Computed properties of ScYAl2As4 (I4/mmm)

This crystal was derived from ScInAl2N4 (I4/mmm; itself made from ScN by substitution) by replacing N by As, then replacing In by Y.

Method
We optimised the atoms and lattice with plane-wave r2SCAN in VASP, keeping the symmetry. We then ran LDA (GPAW) on the result. For comparison we relaxed it with PBEsol (VASP) and the machine-learned potential SevenNet-0.

Computing times, on virtual CPUs of a shared server
Method | k-points | One run
r2SCAN (VASP) | 10×10×10 | not given
r2SCAN (GPAW) | 10×10×10 | 9.8 min on 8 CPUs
PBEsol (VASP) | 10×10×10 | not given
LDA (GPAW) | 10×10×10 | 12 min on 2 CPUs
LAK (VASP) | 10×10×10 | not given
SevenNet-0 | n/a | under 1 s on 1 CPU
One run is the wall time to compute the 8-atom cell from scratch, at fixed geometry with those k-points, plus any analysis of its bands, orbitals and charges, which differs between methods.

A machine-learned potential finds that this structure, once disturbed, distorts and gains at least 45 meV per atom. The density of states is a broadened average over interpolated bands, and can be 20% or more from the value at the Fermi level itself.

Structure
The crystal is tetragonal (I4/mmm). Its primitive cell in extended XYZ format, in Å:
8
Lattice="-2.7471 2.7471 5.5694 2.7471 -2.7471 5.5694 2.7471 2.7471 -5.5694" pbc="T T T"
As 0 0 2.709
As 0 2.747 0
As 0 0 8.43
As 2.747 0 0
Al 2.747 0 2.785
Al 0 2.747 2.785
Sc 0 0 0
Y 0 0 5.569

Properties
Property | Method and value
Formation energy (eV/atom) | r2SCAN gives −0.852, PBEsol gives −0.727, SevenNet-0 gives −0.763
Volume per atom (Å³) | r2SCAN gives 21.01, PBEsol gives 20.54, SevenNet-0 gives 21.39
Bulk modulus (GPa) | SevenNet-0 gives 83
Density of states at E_F (states/eV per atom) | r2SCAN gives 0.20, PBEsol gives 0.26, LDA gives 0.27

It has no band gap in r2SCAN.

Stability
At 0 K, SevenNet-0 finds it unstable, with imaginary vibration at the zone centre (down to 67i cm⁻¹).